Relaxed structures: Hf6In2N

In Hf6In2N, a fraction x of the In atoms was replaced by Ga. Every composition used one cell of 9 atoms with 2 of these sites, and the atoms and the lattice relaxed.

Hf6In2N (Fm-3m), relaxed in PBEsol (VASP):
{"group": "Fm-3m", "cell": {"a": 8.805}, "sites": [["Hf", "24e", 0, 0, 0.2547], ["In", "8c", 0.25, 0.25, 0.25], ["N", "4a", 0, 0, 0]]}

Hf6In2N (Fm-3m), relaxed in LDA (Quantum ESPRESSO):
{"group": "Fm-3m", "cell": {"a": 8.73}, "sites": [["Hf", "24e", 0, 0, 0.2548], ["In", "8c", 0.25, 0.25, 0.25], ["N", "4a", 0, 0, 0]]}

Hf6In2N (Fm-3m), relaxed in rMS-RPBEl (VASP):
{"group": "Fm-3m", "cell": {"a": 8.868}, "sites": [["Hf", "24e", 0, 0, 0.255], ["In", "8c", 0.25, 0.25, 0.25], ["N", "4a", 0, 0, 0]]}

Hf6In2N (Fm-3m), relaxed in SCAN (VASP):
{"group": "Fm-3m", "cell": {"a": 8.81}, "sites": [["Hf", "24e", 0, 0, 0.2553], ["In", "8c", 0.25, 0.25, 0.25], ["N", "4a", 0, 0, 0]]}

Hf6InGaN (F-43m), relaxed in PBEsol (VASP):
{"group": "F-43m", "cell": {"a": 8.72}, "sites": [["Ga", "4d", 0.25, 0.25, 0.75], ["Hf", "24f", 0, 0, 0.2548], ["In", "4c", 0.25, 0.25, 0.25], ["N", "4a", 0, 0, 0]]}

Hf6InGaN (F-43m), relaxed in LDA (Quantum ESPRESSO):
{"group": "F-43m", "cell": {"a": 8.647}, "sites": [["Ga", "4d", 0.25, 0.25, 0.75], ["Hf", "24f", 0, 0, 0.2549], ["In", "4c", 0.25, 0.25, 0.25], ["N", "4a", 0, 0, 0]]}

Hf6InGaN (F-43m), relaxed in rMS-RPBEl (VASP):
{"group": "F-43m", "cell": {"a": 8.782}, "sites": [["Ga", "4d", 0.25, 0.25, 0.75], ["Hf", "24f", 0, 0, 0.2551], ["In", "4c", 0.25, 0.25, 0.25], ["N", "4a", 0, 0, 0]]}

Hf6InGaN (F-43m), relaxed in SCAN (VASP):
{"group": "F-43m", "cell": {"a": 8.722}, "sites": [["Ga", "4d", 0.25, 0.25, 0.75], ["Hf", "24f", 0, 0, 0.2554], ["In", "4c", 0.25, 0.25, 0.25], ["N", "4a", 0, 0, 0]]}

Hf6Ga2N (Fm-3m), relaxed in PBEsol (VASP):
{"group": "Fm-3m", "cell": {"a": 8.628}, "sites": [["Ga", "8c", 0.25, 0.25, 0.25], ["Hf", "24e", 0, 0, 0.255], ["N", "4a", 0, 0, 0]]}

Hf6Ga2N (Fm-3m), relaxed in rMS-RPBEl (VASP):
{"group": "Fm-3m", "cell": {"a": 8.692}, "sites": [["Ga", "8c", 0.25, 0.25, 0.25], ["Hf", "24e", 0, 0, 0.2552], ["N", "4a", 0, 0, 0]]}

Hf6Ga2N (Fm-3m), relaxed in SCAN (VASP):
{"group": "Fm-3m", "cell": {"a": 8.626}, "sites": [["Ga", "8c", 0.25, 0.25, 0.25], ["Hf", "24e", 0, 0, 0.2555], ["N", "4a", 0, 0, 0]]}
